Relaxed structures: BaAg2SnSe4

A uniaxial stress strained BaAg2SnSe4 along [001]. Positive strain is tensile. The atoms and the rest of the lattice relaxed, so that the only stress is the imposed one.

BaAg2SnSe4 (I222), relaxed in PBEsol (VASP):
{"group": "I222", "cell": {"a": 7.069, "b": 7.399, "c": 8.308}, "sites": [["Ag", "4j", 0, 0.5, 0.1787], ["Ba", "2a", 0, 0, 0], ["Se", "8k", 0.2071, 0.2001, 0.3225], ["Sn", "2c", 0, 0, 0.5]]}

BaAg2SnSe4 (I222), -3% uniaxial strain along [001], relaxed in PBE (GPAW):
{"group": "I222", "cell": {"a": 7.169, "b": 7.829, "c": 8.314}, "sites": [["Ag", "4j", 0, 0.5, 0.1811], ["Ba", "2a", 0, 0, 0], ["Se", "8k", 0.208, 0.1897, 0.3223], ["Sn", "2c", 0, 0, 0.5]]}

BaAg2SnSe4 (I222), -3% uniaxial strain along [001], relaxed in PBEsol (VASP):
{"group": "I222", "cell": {"a": 7.099, "b": 7.484, "c": 8.058}, "sites": [["Ag", "4j", 0, 0.5, 0.1827], ["Ba", "2a", 0, 0, 0], ["Se", "8k", 0.2088, 0.1991, 0.3205], ["Sn", "2c", 0, 0, 0.5]]}

BaAg2SnSe4 (I222), -1.5% uniaxial strain along [001], relaxed in PBE (GPAW):
{"group": "I222", "cell": {"a": 7.158, "b": 7.769, "c": 8.442}, "sites": [["Ag", "4j", 0, 0.5, 0.1791], ["Ba", "2a", 0, 0, 0], ["Se", "8k", 0.2073, 0.1906, 0.3236], ["Sn", "2c", 0, 0, 0.5]]}

BaAg2SnSe4 (I222), -1.5% uniaxial strain along [001], relaxed in PBEsol (VASP):
{"group": "I222", "cell": {"a": 7.084, "b": 7.443, "c": 8.183}, "sites": [["Ag", "4j", 0, 0.5, 0.1807], ["Ba", "2a", 0, 0, 0], ["Se", "8k", 0.2079, 0.1996, 0.3214], ["Sn", "2c", 0, 0, 0.5]]}

BaAg2SnSe4 (I222), +1.5% uniaxial strain along [001], relaxed in PBE (GPAW):
{"group": "I222", "cell": {"a": 7.134, "b": 7.655, "c": 8.699}, "sites": [["Ag", "4j", 0, 0.5, 0.1755], ["Ba", "2a", 0, 0, 0], ["Se", "8k", 0.206, 0.1928, 0.3264], ["Sn", "2c", 0, 0, 0.5]]}

BaAg2SnSe4 (I222), +1.5% uniaxial strain along [001], relaxed in PBEsol (VASP):
{"group": "I222", "cell": {"a": 7.054, "b": 7.358, "c": 8.432}, "sites": [["Ag", "4j", 0, 0.5, 0.1767], ["Ba", "2a", 0, 0, 0], ["Se", "8k", 0.2064, 0.2007, 0.3236], ["Sn", "2c", 0, 0, 0.5]]}

BaAg2SnSe4 (I222), +3% uniaxial strain along [001], relaxed in PBE (GPAW):
{"group": "I222", "cell": {"a": 7.121, "b": 7.6, "c": 8.828}, "sites": [["Ag", "4j", 0, 0.5, 0.1739], ["Ba", "2a", 0, 0, 0], ["Se", "8k", 0.2055, 0.194, 0.328], ["Sn", "2c", 0, 0, 0.5]]}

BaAg2SnSe4 (I222), +3% uniaxial strain along [001], relaxed in PBEsol (VASP):
{"group": "I222", "cell": {"a": 7.037, "b": 7.323, "c": 8.557}, "sites": [["Ag", "4j", 0, 0.5, 0.1746], ["Ba", "2a", 0, 0, 0], ["Se", "8k", 0.2058, 0.2011, 0.3248], ["Sn", "2c", 0, 0, 0.5]]}

BaAg2SnSe4 (I222), +3% uniaxial strain along [001], other dimensions held, relaxed in PBE (GPAW):
{"group": "I222", "cell": {"a": 7.146, "b": 7.712, "c": 8.828}, "sites": [["Ag", "4j", 0, 0.5, 0.1733], ["Ba", "2a", 0, 0, 0], ["Se", "8k", 0.2062, 0.1906, 0.3276], ["Sn", "2c", 0, 0, 0.5]]}

BaAg2SnSe4 (I222), +3% uniaxial strain along [001], other dimensions held, relaxed in PBEsol (VASP):
{"group": "I222", "cell": {"a": 7.07, "b": 7.399, "c": 8.557}, "sites": [["Ag", "4j", 0, 0.5, 0.1742], ["Ba", "2a", 0, 0, 0], ["Se", "8k", 0.2065, 0.1984, 0.3248], ["Sn", "2c", 0, 0, 0.5]]}
